Computed properties of W2CoPt5 (Amm2)

W2CoPt5 was built from WCo3 (P63/mmc) by replacing 83.3% of the Co by Pt in an ordered pattern.

Method
r2SCAN: meta-GGA DFT (VASP), gave the structure
PBEsol: plane-wave DFT (VASP), relaxed for itself
MACE-MPA-0: machine-learned potential, relaxed for itself

Computing times, on virtual CPUs of a shared AMD EPYC server
Method | k-points | One run
r2SCAN (VASP) | 8×8×9 | not given
PBEsol (VASP) | 8×8×9 | not given
LAK (VASP) | 8×8×9 | not given
MACE-MPA-0 | n/a | under 1 s on 1 CPU
PBEsol+DMFT (w2dynamics) | 8×8×8 | 11 min on 8 CPUs
One run is the wall time to compute the 8-atom cell from scratch, at fixed geometry with those k-points, plus any analysis of its bands, orbitals and charges, which differs between methods. DMFT's k-points and times are for primitive cells, which can have fewer atoms, and one run covers its bands and all the iterations of its loop.

The properties listed below are for a state with no moment on Co. Optical values are for the mean permittivity over polarisations, from direct transitions, broadened by 0.1 eV or more, and lack excitons, local fields and phonons. They have a k-mesh of their own (12×12×14), which can leave them a few per cent off. Free electrons have Gaussian fillings of 0.2 eV here, and an assumed damping of 0.1 eV. In tests on known metals, the reflectance of orange or red light was typically 5 points off, but up to 30 in coloured ones such as copper and gold. In tests on known crystals, the index and extinction at 193 nm were typically 0.1 off, and at times 0.6. A review of the runs doubts the formation energy from r2SCAN (VASP) and LAK (VASP), as a missing or small moment may come from starting with too little spin, or none.

Structure
{"space_group": "Amm2 (No. 38)", "abc_angstrom": [4.541, 5.447, 9.54], "angles": [90, 90, 90], "sites": [["Pt", "4d", 0, 0.2419, 0.4132], ["Pt", "4e", 0.5, 0.2501, 0.0869], ["Pt", "2b", 0.5, 0, 0.8284], ["Co", "2a", 0, 0, 0.1764], ["W", "2a", 0, 0, 0.6673], ["W", "2b", 0.5, 0, 0.3277]]}

Properties
Property | Method and value
Formation energy (eV/atom) | r2SCAN gives −0.139, PBEsol gives −0.206, MACE-MPA-0 gives −0.208
Volume per atom (Å³) | r2SCAN gives 14.75, PBEsol gives 14.51, MACE-MPA-0 gives 14.90
Reflectance at 589 nm (%) | r2SCAN gives 61.1, PBEsol gives 61.2
Refractive index at 589 nm | r2SCAN gives 4.44, PBEsol gives 4.34
Extinction coefficient at 193 nm | r2SCAN gives 2.17, PBEsol gives 2.14
Bulk modulus (GPa) | MACE-MPA-0 gives 290

It has no band gap in r2SCAN, and the states at the Fermi level are mainly Pt d, Co d and W d. Dynamical mean-field theory (PBEsol+DMFT in w2dynamics; U = 7.3 eV and J = 0.88 eV on Co d) describes the paramagnet at 600 K. Such results depend on U and J. The paramagnet is a Fermi liquid. It has a mass enhancement of 1.2 and no large unscreened d moment.

Stability
At 0 K, MACE-MPA-0 finds no imaginary vibration in a supercell of 64 atoms. Its r2SCAN energy of mixing from WCo3 and WPt3 in the P63/mmc structure is +28 meV/atom.